Relaxed structures: CsRbLi2Br4

In CsRbLi2Br4, one Br atom in 16 (site 2 of 3) was replaced by S, Se or I. All runs used one cell of 32 atoms, in which the atoms and the lattice relaxed.

CsRbLi2Br4 (Amm2), relaxed in PBEsol:
{"group": "Amm2", "cell": {"a": 7.632, "b": 4.37, "c": 15.339}, "sites": [["Br", "2a", 0, 0, 0.3215], ["Br", "2b", 0.5, 0, 0.9415], ["Br", "4c", 0.256, 0, 0.6378], ["Cs", "2a", 0, 0, 0.0051], ["Li", "2a", 0, 0, 0.7381], ["Li", "2b", 0.5, 0, 0.5293], ["Rb", "2b", 0.5, 0, 0.2634]]}

CsRbLi2Br4 (Amm2), relaxed in r2SCAN:
{"group": "Amm2", "cell": {"a": 7.728, "b": 4.41, "c": 15.566}, "sites": [["Br", "2a", 0, 0, 0.3196], ["Br", "2b", 0.5, 0, 0.9428], ["Br", "4c", 0.2562, 0, 0.6381], ["Cs", "2a", 0, 0, 0.0039], ["Li", "2a", 0, 0, 0.7366], ["Li", "2b", 0.5, 0, 0.5311], ["Rb", "2b", 0.5, 0, 0.2645]]}

CsRbLi2Br4 (started in Amm2), relaxed in HISS:
{"group": "Pm", "cell": {"a": 4.406, "b": 7.74, "c": 8.059, "beta": 105.86}, "sites": [["Br", "1a", 0.6807, 0, 0.3611], ["Br", "1b", 0.0562, 0.5, 0.1126], ["Br", "2c", 0.3622, 0.2558, 0.7244], ["Cs", "1a", 0.9959, 0, 0.9918], ["Li", "1a", 0.2636, 0, 0.5271], ["Li", "1b", 0.4687, 0.5, 0.9375], ["Rb", "1b", 0.736, 0.5, 0.472]]}

S substituting for Br (site 2 of 3) in CsRbLi2Br4 (Amm2), 1 in 16, spin-polarized, relaxed in HSE06:
32
Lattice="0 -6.6466 7.761 7.8307 2.2146 7.7602 -7.8307 2.2146 7.7602" pbc="T T T"
Br -0.002 -2.208 2.81
Li -0.009 0.001 4.109
Br 2.011 -0.017 5.606
Br -1.996 0.026 5.651
Li 3.915 -0.029 7.257
Li -3.915 0.097 7.311
Cs 0.001 -2.217 7.697
Br -3.915 -2.215 8.624
Br 3.915 -2.216 8.623
S -3.915 2.217 8.632
Br 3.915 2.217 8.608
Br 0.002 -4.441 10.566
Br 0.002 0.007 10.571
Rb -3.915 -4.425 11.436
Rb 3.915 -4.447 11.384
Rb -3.915 -0.009 11.407
Rb 3.915 0.018 11.428
Li -0.008 -2.219 11.86
Li 0.009 2.215 11.87
Br -5.838 -2.241 13.406
Br -1.993 -2.241 13.406
Br 2.013 -2.203 13.358
Br 5.818 -2.203 13.358
Br -2.011 2.198 13.366
Br 1.996 2.241 13.412
Li 3.915 -2.19 15.014
Li -3.915 -2.31 15.064
Cs 0.11 -4.431 15.442
Cs 7.72 -4.431 15.442
Cs -0.001 -0.002 15.457
Br -0.002 -2.227 18.326
Li 0.008 -0.004 19.62

S substituting for Br (site 2 of 3) in CsRbLi2Br4 (Amm2), 1 in 16, spin-polarized, relaxed in PBEsol:
32
Lattice="0 -6.5432 7.6371 7.6677 2.1792 7.6355 -7.6677 2.1792 7.6355" pbc="T T T"
Br -0.043 -2.176 2.727
Li -0.021 0.001 4.012
Br 1.968 -0.016 5.509
Br -1.959 0.023 5.57
Li 3.834 -0.024 7.175
Li -3.834 0.087 7.241
Cs -0.003 -2.183 7.553
Br -3.834 -2.178 8.529
Br 3.834 -2.184 8.524
S -3.834 2.186 8.513
Br 3.834 2.178 8.513
Br -0.049 -4.371 10.357
Br 0.043 0.003 10.363
Rb 3.834 -4.383 11.209
Rb -3.834 -0.004 11.229
Rb -3.834 -4.357 11.273
Rb 3.834 0.015 11.256
Li -0.009 -2.187 11.639
Li 0.021 2.18 11.648
Br 1.973 -2.179 13.145
Br 5.695 -2.179 13.145
Br -1.968 2.163 13.144
Br -5.714 -2.196 13.192
Br -1.954 -2.196 13.192
Br 1.959 2.202 13.206
Li 3.834 -2.165 14.815
Li -3.834 -2.262 14.862
Cs 0.095 -4.364 15.175
Cs 7.573 -4.364 15.175
Cs 0.003 -0.004 15.188
Br 0.049 -2.192 17.992
Li 0.009 -0.008 19.274

S substituting for Br (site 2 of 3) in CsRbLi2Br4 (Amm2), 1 in 16, spin-polarized, relaxed in r2SCAN:
32
Lattice="0 -6.6099 7.75 7.7531 2.2021 7.749 -7.7531 2.2021 7.749" pbc="T T T"
Br -0.013 -2.197 2.793
Li -0.012 0 4.093
Br -1.983 0.019 5.637
Br 1.992 -0.013 5.595
Li 3.877 -0.023 7.262
Li -3.877 0.086 7.312
Cs 0 -2.205 7.683
Br -3.877 -2.203 8.637
Br 3.877 -2.203 8.635
S -3.877 2.206 8.627
Br 3.877 2.204 8.624
Br -0.013 -4.416 10.539
Br 0.013 0.005 10.542
Rb -3.877 -4.403 11.417
Rb 3.877 -4.421 11.372
Rb -3.877 -0.008 11.39
Rb 3.877 0.014 11.407
Li -0.007 -2.207 11.831
Li 0.012 2.202 11.842
Br 1.994 -2.197 13.339
Br 5.759 -2.197 13.339
Br -1.992 2.189 13.344
Br -5.774 -2.221 13.378
Br -1.979 -2.221 13.378
Br 1.983 2.221 13.386
Li 3.877 -2.184 15.01
Li -3.877 -2.285 15.052
Cs 0.081 -4.407 15.419
Cs 7.672 -4.407 15.419
Cs 0 -0.003 15.432
Br 0.013 -2.214 18.288
Li 0.007 -0.005 19.58

S substituting for Br (site 2 of 3) in CsRbLi2Br4 (Amm2), 1 in 16, spin-polarized, relaxed in HISS:
32
Lattice="0 -6.6013 7.718 7.7729 2.1998 7.7174 -7.7729 2.1998 7.7174" pbc="T T T"
Br 0.001 -2.194 2.781
Li -0.01 0 4.077
Br -1.981 0.027 5.62
Br 1.996 -0.017 5.575
Li 3.886 -0.027 7.226
Li -3.886 0.091 7.284
Cs 0 -2.202 7.647
Br -3.886 -2.198 8.586
Br 3.886 -2.203 8.585
S -3.886 2.201 8.602
Br 3.886 2.203 8.568
Br 0.002 -4.411 10.495
Br -0.001 0.006 10.499
Rb 3.886 -4.415 11.33
Rb -3.886 -4.394 11.378
Rb -3.886 -0.011 11.353
Rb 3.886 0.02 11.369
Li -0.01 -2.204 11.783
Li 0.01 2.2 11.794
Br -5.795 -2.226 13.333
Br -1.978 -2.226 13.333
Br 1.997 -2.186 13.283
Br 5.776 -2.186 13.283
Br -1.996 2.183 13.292
Br 1.981 2.227 13.337
Li 3.886 -2.175 14.939
Li -3.886 -2.289 14.996
Cs 0.107 -4.401 15.351
Cs 7.666 -4.401 15.351
Cs 0 -0.002 15.365
Br -0.002 -2.211 18.212
Li 0.01 -0.004 19.501

Se substituting for Br (site 2 of 3) in CsRbLi2Br4 (Amm2), 1 in 16, spin-polarized, relaxed in HSE06:
32
Lattice="0 -6.6763 7.7758 7.8284 2.2261 7.7763 -7.8284 2.2261 7.7763" pbc="T T T"
Br 0.015 -2.218 2.809
Li 0.006 -0.004 4.108
Br -1.989 0.004 5.644
Br 2.008 -0.013 5.629
Li -3.914 -0.015 7.288
Li 3.914 -0.009 7.274
Cs 0.001 -2.226 7.718
Br -3.914 -2.259 8.647
Br 3.914 -2.195 8.641
Br 3.914 2.233 8.623
Se -3.914 2.222 8.674
Br 0.017 -4.459 10.592
Br -0.015 0.008 10.585
Rb 3.914 0.018 11.44
Rb -3.914 -4.452 11.482
Rb 3.914 -4.439 11.451
Rb -3.914 -0.025 11.461
Li -0.003 -2.221 11.875
Li -0.006 2.223 11.884
Br -5.842 -2.24 13.426
Br -1.986 -2.24 13.426
Br 2.008 -2.2 13.39
Br 5.82 -2.2 13.39
Br -2.008 2.213 13.405
Br 1.989 2.23 13.421
Li 3.914 -2.208 15.046
Li -3.914 -2.216 15.066
Cs 0.1 -4.448 15.466
Cs 7.728 -4.448 15.466
Cs -0.001 0 15.494
Br -0.017 -2.233 18.369
Li 0.003 0.005 19.652

Se substituting for Br (site 2 of 3) in CsRbLi2Br4 (Amm2), 1 in 16, spin-polarized, relaxed in PBEsol:
32
Lattice="0 -6.5822 7.6454 7.6522 2.1944 7.6457 -7.6522 2.1944 7.6457" pbc="T T T"
Br 0.031 -2.186 2.718
Li 0.013 -0.003 4.003
Br -1.945 0.001 5.546
Br 1.964 -0.011 5.541
Li -3.826 -0.021 7.208
Li 3.826 -0.001 7.2
Cs 0.003 -2.195 7.566
Br -3.826 -2.228 8.547
Br 3.826 -2.163 8.542
Br 3.826 2.204 8.529
Se -3.826 2.19 8.558
Br 0.038 -4.397 10.371
Br -0.031 0.009 10.364
Rb -3.826 -4.39 11.304
Rb 3.826 -4.378 11.272
Rb -3.826 -0.022 11.28
Rb 3.826 0.017 11.264
Li -0.002 -2.191 11.637
Li -0.013 2.191 11.649
Br -5.708 -2.21 13.199
Br -1.944 -2.21 13.199
Br 1.962 -2.168 13.169
Br 5.691 -2.168 13.169
Br -1.964 2.184 13.187
Br 1.945 2.196 13.192
Li 3.826 -2.183 14.836
Li -3.826 -2.181 14.856
Cs 0.075 -4.386 15.184
Cs -0.003 -0.001 15.212
Br -0.038 -2.203 18.016
Li 0.002 0.003 19.283
Cs -0.075 -2.191 22.83

Se substituting for Br (site 2 of 3) in CsRbLi2Br4 (Amm2), 1 in 16, spin-polarized, relaxed in r2SCAN:
32
Lattice="0 -6.6444 7.7628 7.7476 2.2151 7.763 -7.7476 2.2151 7.763" pbc="T T T"
Br 0.021 -2.207 2.79
Li 0.01 -0.004 4.088
Br -1.973 -0.002 5.626
Br 1.99 -0.009 5.62
Li -3.874 -0.02 7.288
Li 3.874 -0.003 7.281
Cs 0.003 -2.216 7.702
Br 3.874 2.223 8.639
Br -3.874 -2.248 8.658
Br 3.874 -2.184 8.651
Se -3.874 2.211 8.673
Br 0.024 -4.438 10.561
Br -0.021 0.008 10.553
Rb 3.874 -4.413 11.437
Rb -3.874 -0.027 11.443
Rb 3.874 0.016 11.418
Rb -3.874 -4.434 11.455
Li -0.002 -2.211 11.841
Li -0.01 2.211 11.851
Br -5.777 -2.227 13.395
Br -1.971 -2.227 13.395
Br 1.988 -2.19 13.369
Br 5.76 -2.19 13.369
Br -1.99 2.206 13.383
Br 1.973 2.213 13.389
Li 3.874 -2.201 15.038
Li -3.874 -2.203 15.052
Cs 0.071 -4.428 15.437
Cs 7.677 -4.428 15.437
Cs -0.003 -0.001 15.465
Br -0.024 -2.223 18.324
Li 0.002 0.004 19.604

Se substituting for Br (site 2 of 3) in CsRbLi2Br4 (Amm2), 1 in 16, spin-polarized, relaxed in HISS:
32
Lattice="0 -6.634 7.7314 7.7698 2.212 7.732 -7.7698 2.212 7.732" pbc="T T T"
Br 0.017 -2.204 2.779
Li 0.006 -0.004 4.073
Br -1.974 0.003 5.612
Br 1.993 -0.013 5.597
Li 3.885 -0.007 7.243
Li -3.885 -0.019 7.258
Cs 0.002 -2.212 7.667
Br -3.885 -2.244 8.61
Br 3.885 -2.181 8.603
Se -3.885 2.208 8.641
Br 3.885 2.219 8.583
Br 0.017 -4.43 10.52
Br -0.017 0.008 10.511
Rb -3.885 -4.424 11.42
Rb 3.885 -4.408 11.397
Rb -3.885 -0.028 11.406
Rb 3.885 0.02 11.379
Li -0.004 -2.207 11.796
Li -0.006 2.208 11.805
Br 1.992 -2.184 13.314
Br 5.778 -2.184 13.314
Br -1.993 2.199 13.329
Br 1.974 2.215 13.344
Br -5.799 -2.226 13.351
Br -1.971 -2.226 13.351
Li -3.885 -2.198 14.992
Li 3.885 -2.195 14.97
Cs 0.095 -4.42 15.371
Cs 7.675 -4.42 15.371
Cs -0.002 0 15.399
Br -0.017 -2.218 18.252
Li 0.004 0.005 19.528

I substituting for Br (site 2 of 3) in CsRbLi2Br4 (Amm2), 1 in 16, relaxed in HSE06:
32
Lattice="0 -6.7106 7.8301 7.8079 2.2353 7.8288 -7.8079 2.2353 7.8288" pbc="T T T"
Br -0.022 -2.241 2.832
Li 0.011 -0.011 4.12
Br -1.987 -0.038 5.654
Br 1.994 -0.006 5.674
Li -3.904 -0.193 7.259
Li 3.904 0.026 7.319
Cs 0.001 -2.238 7.785
Br -3.904 -2.298 8.715
Br 3.904 -2.177 8.695
I -3.904 2.234 8.737
Br 3.904 2.241 8.684
Br -0.016 -4.471 10.687
Br 0.022 -0.005 10.661
Rb 3.904 0.002 11.496
Rb -3.904 -4.491 11.562
Rb 3.904 -4.429 11.606
Rb -3.904 -0.04 11.577
Li -0.011 2.224 11.949
Li 0.009 -2.227 11.956
Br -5.824 -2.22 13.495
Br -1.984 -2.22 13.495
Br 1.995 -2.216 13.507
Br 5.813 -2.216 13.507
Br -1.994 2.23 13.503
Br 1.987 2.198 13.483
Li -3.904 -2.064 15.098
Li 3.904 -2.249 15.16
Cs 0.023 -4.474 15.59
Cs -0.001 -0.003 15.614
Br 0.016 -2.236 18.515
Li -0.009 0.008 19.785
Cs -0.023 -2.239 23.418

I substituting for Br (site 2 of 3) in CsRbLi2Br4 (Amm2), 1 in 16, relaxed in PBEsol:
32
Lattice="0 -6.6121 7.6968 7.6411 2.2023 7.6953 -7.6411 2.2023 7.6953" pbc="T T T"
Br -0.031 -2.207 2.738
Li 0.014 -0.01 4.01
Br -1.94 -0.033 5.562
Br 1.955 -0.01 5.575
Li -3.821 -0.191 7.178
Li 3.821 0.025 7.237
Cs 0.007 -2.205 7.63
Br -3.821 -2.264 8.624
Br 3.821 -2.147 8.599
I -3.821 2.2 8.619
Br 3.821 2.209 8.582
Br 0.031 -0.005 10.434
Br -0.013 -4.406 10.458
Rb 3.821 0.008 11.319
Rb -3.821 -4.428 11.381
Rb 3.821 -4.358 11.421
Rb -3.821 -0.047 11.395
Li 0.013 -2.196 11.714
Li -0.014 2.192 11.706
Br -5.703 -2.197 13.265
Br -1.938 -2.197 13.265
Br 1.953 -2.175 13.282
Br 5.688 -2.175 13.282
Br -1.955 2.193 13.27
Br 1.94 2.17 13.257
Li 3.821 -2.214 14.947
Li -3.821 -2.036 14.878
Cs 0.025 -4.41 15.301
Cs -0.007 -0.002 15.325
Br 0.013 -2.204 18.153
Li -0.013 0.007 19.409
Cs -0.025 -2.207 22.996

I substituting for Br (site 2 of 3) in CsRbLi2Br4 (Amm2), 1 in 16, relaxed in r2SCAN:
32
Lattice="0 -6.6757 7.8105 7.7405 2.2238 7.8093 -7.7405 2.2238 7.8093" pbc="T T T"
Br -0.022 -2.229 2.809
Li 0.014 -0.01 4.095
Br -1.969 -0.036 5.637
Br 1.983 -0.008 5.653
Li -3.87 -0.189 7.256
Li 3.87 0.024 7.316
Cs 0.005 -2.226 7.761
Br -3.87 -2.284 8.725
Br 3.87 -2.168 8.702
I -3.87 2.222 8.738
Br 3.87 2.23 8.688
Br -0.011 -4.448 10.643
Br 0.022 -0.005 10.618
Rb -3.87 -4.469 11.53
Rb 3.87 0.006 11.469
Rb 3.87 -4.397 11.576
Rb -3.87 -0.049 11.55
Li 0.011 -2.216 11.913
Li -0.014 2.213 11.904
Br 1.969 2.188 13.446
Br -5.774 -2.215 13.458
Br -1.966 -2.215 13.458
Br 1.981 -2.197 13.472
Br 5.76 -2.197 13.472
Br -1.983 2.216 13.463
Li 3.87 -2.234 15.14
Li -3.87 -2.058 15.074
Cs 0.03 -4.452 15.544
Cs -0.005 -0.002 15.57
Br 0.011 -2.224 18.453
Li -0.011 0.008 19.722
Cs -0.03 -2.228 23.353

I substituting for Br (site 2 of 3) in CsRbLi2Br4 (Amm2), 1 in 16, relaxed in HISS:
32
Lattice="0 -6.669 7.7838 7.7493 2.2209 7.782 -7.7493 2.2209 7.782" pbc="T T T"
Br -0.019 -2.227 2.802
Li 0.014 -0.011 4.083
Br -1.97 -0.038 5.62
Br 1.979 -0.007 5.642
Li -3.875 -0.194 7.225
Li 3.875 0.026 7.288
Cs 0.003 -2.224 7.732
Br 3.875 2.227 8.645
Br -3.875 -2.285 8.678
Br 3.875 -2.163 8.658
I -3.875 2.22 8.693
Br -0.011 -4.444 10.61
Br 0.019 -0.006 10.584
Rb 3.875 0.002 11.433
Rb -3.875 -4.464 11.499
Rb 3.875 -4.399 11.544
Rb -3.875 -0.043 11.515
Li 0.01 -2.214 11.874
Li -0.014 2.21 11.865
Br -5.783 -2.209 13.415
Br -1.967 -2.209 13.415
Br 1.98 -2.2 13.429
Br 5.77 -2.2 13.429
Br -1.979 2.214 13.424
Br 1.97 2.183 13.402
Li -3.875 -2.05 15.018
Li 3.875 -2.236 15.083
Cs 0.021 -4.448 15.49
Cs -0.003 -0.003 15.514
Br 0.011 -2.223 18.392
Li -0.01 0.007 19.656
Cs -0.021 -2.227 23.272
